Relaxed structures: SrCaMg4

Biaxial strain was applied to SrCaMg4 in the (0001) plane. Positive strain is tensile. The atoms and the rest of the lattice relaxed, so that the only stress is the imposed one.

SrCaMg4 (P63mc), -1.5% biaxial strain in the (0001) plane, relaxed in PBEsol (VASP):
{"group": "P6_3mc", "cell": {"a": 6.215, "c": 10.201}, "sites": [["Ca", "2b", "1/3", "2/3", 0.0615], ["Mg", "2a", 0, 0, 0.0009], ["Mg", "6c", 0.1685, 0.337, 0.7499], ["Sr", "2b", "1/3", "2/3", 0.4379]]}

SrCaMg4 (P63mc), -3% biaxial strain in the (0001) plane, relaxed in PBEsol (VASP):
{"group": "P6_3mc", "cell": {"a": 6.12, "c": 10.336}, "sites": [["Ca", "2b", "1/3", "2/3", 0.062], ["Mg", "2a", 0, 0, 0.0007], ["Mg", "6c", 0.1681, 0.3363, 0.7496], ["Sr", "2b", "1/3", "2/3", 0.4387]]}

SrCaMg4 (P63mc), -4.5% biaxial strain in the (0001) plane, relaxed in PBEsol (VASP):
{"group": "P6_3mc", "cell": {"a": 6.026, "c": 10.469}, "sites": [["Ca", "2b", "1/3", "2/3", 0.0631], ["Mg", "2a", 0, 0, 0.0003], ["Mg", "6c", 0.1679, 0.3359, 0.7492], ["Sr", "2b", "1/3", "2/3", 0.439]]}

SrCaMg4 (P63mc), -4.5% biaxial strain in the (0001) plane, other dimensions held, relaxed in PBEsol (VASP):
{"group": "P6_3mc", "cell": {"a": 6.026, "c": 10.095}, "sites": [["Ca", "2b", "1/3", "2/3", 0.0614], ["Mg", "2a", 0, 0, 0.0009], ["Mg", "6c", 0.1682, 0.3364, 0.7497], ["Sr", "2b", "1/3", "2/3", 0.4386]]}
